Crystal record: La3AlO6 (P3m1)

This crystal was derived from La3YO6 (P3m1; itself made from La2O3 by substitution) by replacing Y by Al.

How was it computed?
The geometry is from PBE (VASP, 520 eV cutoff) under symmetry constraints. Single-point runs followed with the hybrid HSE06@PBE (GPAW) and r2SCAN (VASP). Values from the machine-learned potential MACE-MPA-0 follow a separate relaxation.

Computing times, on virtual CPUs of a shared server
Method | k-points | One run
PBE (VASP) | 7×7×2 | not given
r2SCAN (VASP) | 7×7×2 | not given
HSE06@PBE (GPAW) | 4×4×1 | 4.2 min on 2 CPUs
MACE-MPA-0 | n/a | under 1 s on 1 CPU
One run is the wall time to compute the 10-atom cell from scratch, at fixed geometry with those k-points, plus any analysis of its bands, orbitals and charges, which differs between methods.

A machine-learned potential finds that this structure, once disturbed, distorts and gains at least 269 meV per atom.

Where are the atoms?
The crystal is trigonal (P3m1). Its primitive cell in extended XYZ format, in Å:
10
Lattice="3.8153 0 0 -1.9076 3.3041 0 0 0 11.8573" pbc="T T T"
O 0 0 2.495
O 1.908 1.101 4.151
O 0 2.203 0.273
O 0 0 7.873
O 1.908 1.101 9.749
O 0 2.203 5.714
Al 0 0 4.292
La 1.908 1.101 1.589
La 0 0 10.258
La 1.908 1.101 6.964

Al has 4 O at 1.80 to 2.21 Å.

What does the calculation predict?
Property | Method and value
Band gap (eV) | PBE gives 2.39, HSE06@PBE gives 3.81, r2SCAN gives 2.94
Formation energy (eV/atom) | PBE gives −3.027, MACE-MPA-0 gives −3.178
Volume per atom (Å³) | PBE gives 14.95, MACE-MPA-0 gives 14.75
Harmonic-mean electron mass (m_e) | PBE gives 0.653

In PBE the gap is indirect; the valence edge is mainly O p; the conduction edge is mainly Al s and O p.

What is known of its stability?
At 0 K, MACE-MPA-0 finds it unstable, with imaginary vibration at the zone centre (down to 221i cm⁻¹).